Relaxed structures: UNi2Al3

In UNi2Al3, every Ni atom was replaced by Co, Pd or Pt. Each began in the structure of UNi2Al3, and the atoms and the lattice relaxed within its symmetry.

UNi2Al3 (P6/mmm), spin-polarized, not the ground state, relaxed in PBEsol (our DFT code):
{"group": "P6/mmm", "cell": {"a": 5.126, "c": 3.992}, "sites": [["Al", "3g", 0, 0.5, 0.5], ["Ni", "2c", "1/3", "2/3", 0], ["U", "1a", 0, 0, 0]]}

UNi2Al3 (P6/mmm), spin-polarized, not the ground state, relaxed in LDA (our DFT code):
{"group": "P6/mmm", "cell": {"a": 5.072, "c": 3.951}, "sites": [["Al", "3g", 0, 0.5, 0.5], ["Ni", "2c", "1/3", "2/3", 0], ["U", "1a", 0, 0, 0]]}

UNi2Al3 (P6/mmm), spin-polarized, not the ground state, relaxed in rMS-RPBEl (VASP):
{"group": "P6/mmm", "cell": {"a": 5.168, "c": 4.003}, "sites": [["Al", "3g", 0, 0.5, 0.5], ["Ni", "2c", "1/3", "2/3", 0], ["U", "1a", 0, 0, 0]]}

UNi2Al3 (P6/mmm), spin-polarized, not the ground state, relaxed in r2SCAN (VASP):
{"group": "P6/mmm", "cell": {"a": 5.195, "c": 4.018}, "sites": [["Al", "3g", 0, 0.5, 0.5], ["Ni", "2c", "1/3", "2/3", 0], ["U", "1a", 0, 0, 0]]}

UNi2Al3 (P6/mmm), spin-polarized, not the ground state, relaxed in HSE06 (our DFT code) (doubtful):
{"group": "P6/mmm", "cell": {"a": 5.228, "c": 4.015}, "sites": [["Al", "3g", 0, 0.5, 0.5], ["Ni", "2c", "1/3", "2/3", 0], ["U", "1a", 0, 0, 0]]}

UNi2Al3 (P6/mmm), spin-polarized, not the ground state, relaxed in HISS (our DFT code) (doubtful):
{"group": "P6/mmm", "cell": {"a": 5.247, "c": 4.009}, "sites": [["Al", "3g", 0, 0.5, 0.5], ["Ni", "2c", "1/3", "2/3", 0], ["U", "1a", 0, 0, 0]]}

UPd2Al3 (P6/mmm), spin-polarized, not the ground state, relaxed in PBEsol (our DFT code):
{"group": "P6/mmm", "cell": {"a": 5.315, "c": 4.185}, "sites": [["Al", "3g", 0, 0.5, 0.5], ["Pd", "2c", "1/3", "2/3", 0], ["U", "1a", 0, 0, 0]]}

UPd2Al3 (P6/mmm), spin-polarized, not the ground state, relaxed in r2SCAN (VASP):
{"group": "P6/mmm", "cell": {"a": 5.377, "c": 4.234}, "sites": [["Al", "3g", 0, 0.5, 0.5], ["Pd", "2c", "1/3", "2/3", 0], ["U", "1a", 0, 0, 0]]}

UPd2Al3 (P6/mmm), spin-polarized, not the ground state, relaxed in HISS (our DFT code) (doubtful):
{"group": "P6/mmm", "cell": {"a": 5.417, "c": 4.227}, "sites": [["Al", "3g", 0, 0.5, 0.5], ["Pd", "2c", "1/3", "2/3", 0], ["U", "1a", 0, 0, 0]]}

UPt2Al3 (P6/mmm), spin-polarized, not the ground state, relaxed in LDA (our DFT code):
{"group": "P6/mmm", "cell": {"a": 5.269, "c": 4.16}, "sites": [["Al", "3g", 0, 0.5, 0.5], ["Pt", "2c", "1/3", "2/3", 0], ["U", "1a", 0, 0, 0]]}

UPt2Al3 (P6/mmm), spin-polarized, not the ground state, relaxed in rMS-RPBEl (VASP):
{"group": "P6/mmm", "cell": {"a": 5.35, "c": 4.199}, "sites": [["Al", "3g", 0, 0.5, 0.5], ["Pt", "2c", "1/3", "2/3", 0], ["U", "1a", 0, 0, 0]]}

UPt2Al3 (P6/mmm), spin-polarized, not the ground state, relaxed in r2SCAN (VASP) (doubtful):
{"group": "P6/mmm", "cell": {"a": 5.384, "c": 4.213}, "sites": [["Al", "3g", 0, 0.5, 0.5], ["Pt", "2c", "1/3", "2/3", 0], ["U", "1a", 0, 0, 0]]}

UPt2Al3 (P6/mmm), spin-polarized, not the ground state, relaxed in HSE06 (our DFT code) (doubtful):
{"group": "P6/mmm", "cell": {"a": 5.398, "c": 4.209}, "sites": [["Al", "3g", 0, 0.5, 0.5], ["Pt", "2c", "1/3", "2/3", 0], ["U", "1a", 0, 0, 0]]}

UPt2Al3 (P6/mmm), spin-polarized, not the ground state, relaxed in HISS (our DFT code) (doubtful):
{"group": "P6/mmm", "cell": {"a": 5.404, "c": 4.203}, "sites": [["Al", "3g", 0, 0.5, 0.5], ["Pt", "2c", "1/3", "2/3", 0], ["U", "1a", 0, 0, 0]]}
